Relaxed structures: Ti3MoAl8

One point defect at a time was put into Ti3MoAl8: Ti-on-Al antisite (next to 8 Al, 2 Mo and 2 Ti); Ti vacancy (site 3 of 3); C interstitial. The perfect cell has 36 atoms. Its lattice was held, and the atoms relaxed.

Ti3MoAl8 (Amm2), relaxed in PBEsol (GPAW):
{"group": "Amm2", "cell": {"a": 7.865, "b": 3.887, "c": 12.081}, "sites": [["Al", "2a", 0, 0, 0.5004], ["Al", "2b", 0.5, 0, 0.5003], ["Al", "4c", 0.2498, 0, 0.0002], ["Al", "4c", 0.2515, 0, 0.674], ["Al", "4c", 0.2527, 0, 0.3268], ["Mo", "2b", 0.5, 0, 0.1511], ["Ti", "2a", 0, 0, 0.1569], ["Ti", "2a", 0, 0, 0.8431], ["Ti", "2b", 0.5, 0, 0.8461]]}

A neutral Ti-on-Al antisite (next to 8 Al, 2 Mo and 2 Ti) in Ti3MoAl8 (Amm2), 36-atom cell, relaxed in r2SCAN (VASP):
{"group": "Amm2", "cell": {"a": 7.888, "b": 11.67, "c": 12.108}, "sites": [["Al", "2a", 0, 0, 0.4978], ["Al", "4c", 0.2504, 0, 0.0015], ["Al", "4c", 0.2541, 0, 0.6676], ["Al", "4c", 0.255, 0, 0.3292], ["Al", "4d", 0, 0.1665, 0.0004], ["Al", "4e", 0.5, 0.1652, 0.0008], ["Al", "8f", 0.249, 0.164, 0.827], ["Al", "8f", 0.252, 0.1655, 0.4997], ["Al", "8f", 0.252, 0.1672, 0.1731], ["Mo", "2b", 0.5, 0, 0.848], ["Mo", "4e", 0.5, 0.1779, 0.3459], ["Ti", "2a", 0, 0, 0.1597], ["Ti", "2a", 0, 0, 0.8425], ["Ti", "2b", 0.5, 0, 0.1592], ["Ti", "2b", 0.5, 0, 0.4905], ["Ti", "4d", 0, 0.167, 0.6566], ["Ti", "4d", 0, 0.1688, 0.3422], ["Ti", "4e", 0.5, 0.168, 0.6574]]}

A neutral Ti-on-Al antisite (next to 8 Al, 2 Mo and 2 Ti) in Ti3MoAl8 (Amm2), 36-atom cell, relaxed in PBEsol (GPAW):
{"group": "Amm2", "cell": {"a": 7.865, "b": 11.661, "c": 12.081}, "sites": [["Al", "2a", 0, 0, 0.4978], ["Al", "4c", 0.2502, 0, 0.0015], ["Al", "4c", 0.2547, 0, 0.6679], ["Al", "4c", 0.2556, 0, 0.3288], ["Al", "4d", 0, 0.1666, 0.0004], ["Al", "4e", 0.5, 0.1651, 0.001], ["Al", "8f", 0.2493, 0.1639, 0.8266], ["Al", "8f", 0.2521, 0.1656, 0.4997], ["Al", "8f", 0.2523, 0.1673, 0.1737], ["Mo", "2b", 0.5, 0, 0.848], ["Mo", "4e", 0.5, 0.1777, 0.3462], ["Ti", "2a", 0, 0, 0.1597], ["Ti", "2a", 0, 0, 0.8424], ["Ti", "2b", 0.5, 0, 0.1592], ["Ti", "2b", 0.5, 0, 0.4895], ["Ti", "4d", 0, 0.1668, 0.6565], ["Ti", "4d", 0, 0.1689, 0.3422], ["Ti", "4e", 0.5, 0.1675, 0.6572]]}

A neutral Ti vacancy (site 3 of 3) in Ti3MoAl8 (Amm2), 36-atom cell, relaxed in r2SCAN (VASP):
{"group": "Amm2", "cell": {"a": 7.888, "b": 11.67, "c": 12.108}, "sites": [["Al", "2a", 0, 0, 0.4972], ["Al", "2b", 0.5, 0, 0.4964], ["Al", "4c", 0.2514, 0, 0.6706], ["Al", "4c", 0.2532, 0, 0.0033], ["Al", "4c", 0.2585, 0, 0.3254], ["Al", "4d", 0, 0.1654, 0.0002], ["Al", "4e", 0.5, 0.1627, 0.0041], ["Al", "8f", 0.2511, 0.1684, 0.5002], ["Al", "8f", 0.252, 0.1649, 0.8261], ["Al", "8f", 0.2591, 0.1646, 0.1721], ["Mo", "2b", 0.5, 0, 0.8491], ["Mo", "4e", 0.5, 0.1734, 0.3499], ["Ti", "2a", 0, 0, 0.158], ["Ti", "2a", 0, 0, 0.8416], ["Ti", "4d", 0, 0.1659, 0.6562], ["Ti", "4d", 0, 0.168, 0.3409], ["Ti", "4e", 0.5, 0.1657, 0.6546]]}

A neutral Ti vacancy (site 3 of 3) in Ti3MoAl8 (Amm2), 36-atom cell, relaxed in PBEsol (GPAW):
{"group": "Amm2", "cell": {"a": 7.865, "b": 11.661, "c": 12.081}, "sites": [["Al", "2a", 0, 0, 0.4967], ["Al", "2b", 0.5, 0, 0.4957], ["Al", "4c", 0.2514, 0, 0.6708], ["Al", "4c", 0.253, 0, 0.0037], ["Al", "4c", 0.2599, 0, 0.3247], ["Al", "4d", 0, 0.1654, 0.0003], ["Al", "4e", 0.5, 0.1623, 0.0049], ["Al", "8f", 0.2508, 0.1683, 0.5], ["Al", "8f", 0.2516, 0.1646, 0.8258], ["Al", "8f", 0.2594, 0.1649, 0.1727], ["Mo", "2b", 0.5, 0, 0.8493], ["Mo", "4e", 0.5, 0.1752, 0.3502], ["Ti", "2a", 0, 0, 0.1582], ["Ti", "2a", 0, 0, 0.8416], ["Ti", "4d", 0, 0.1657, 0.656], ["Ti", "4d", 0, 0.1682, 0.3406], ["Ti", "4e", 0.5, 0.1654, 0.6544]]}

A neutral C interstitial in Ti3MoAl8 (Amm2), 36-atom cell, relaxed in r2SCAN (VASP):
{"group": "Amm2", "cell": {"a": 7.888, "b": 11.67, "c": 12.108}, "sites": [["Al", "2a", 0, 0, 0.4993], ["Al", "2b", 0.5, 0, 0.5006], ["Al", "4c", 0.2506, 0, 0.9996], ["Al", "4c", 0.2514, 0, 0.3283], ["Al", "4c", 0.2589, 0, 0.6729], ["Al", "4d", 0, 0.1648, 0.9985], ["Al", "4e", 0.5, 0.1664, 0.999], ["Al", "8f", 0.2515, 0.1683, 0.4998], ["Al", "8f", 0.2547, 0.1699, 0.8277], ["Al", "8f", 0.2554, 0.1642, 0.1738], ["C", "2a", 0, 0, 0.6653], ["Mo", "2b", 0.5, 0, 0.8461], ["Mo", "4e", 0.5, 0.1633, 0.3499], ["Ti", "2a", 0, 0, 0.1582], ["Ti", "2a", 0, 0, 0.8455], ["Ti", "2b", 0.5, 0, 0.1522], ["Ti", "4d", 0, 0.1673, 0.3455], ["Ti", "4d", 0, 0.1753, 0.657], ["Ti", "4e", 0.5, 0.1676, 0.6536]]}

A neutral C interstitial in Ti3MoAl8 (Amm2), 36-atom cell, relaxed in PBEsol (GPAW):
{"group": "Amm2", "cell": {"a": 7.865, "b": 11.661, "c": 12.081}, "sites": [["Al", "2a", 0, 0, 0.4995], ["Al", "2b", 0.5, 0, 0.5017], ["Al", "4c", 0.2502, 0, 0.3277], ["Al", "4c", 0.2505, 0, 0.9991], ["Al", "4c", 0.2606, 0, 0.6745], ["Al", "4d", 0, 0.1651, 0.9983], ["Al", "4e", 0.5, 0.1672, 0.9979], ["Al", "8f", 0.2511, 0.1678, 0.4999], ["Al", "8f", 0.2553, 0.1641, 0.1739], ["Al", "8f", 0.2562, 0.1705, 0.8273], ["C", "2a", 0, 0, 0.6667], ["Mo", "2b", 0.5, 0, 0.8467], ["Mo", "4e", 0.5, 0.1597, 0.3498], ["Ti", "2a", 0, 0, 0.1571], ["Ti", "2a", 0, 0, 0.8452], ["Ti", "2b", 0.5, 0, 0.1516], ["Ti", "4d", 0, 0.1671, 0.3455], ["Ti", "4d", 0, 0.1752, 0.6572], ["Ti", "4e", 0.5, 0.168, 0.6539]]}
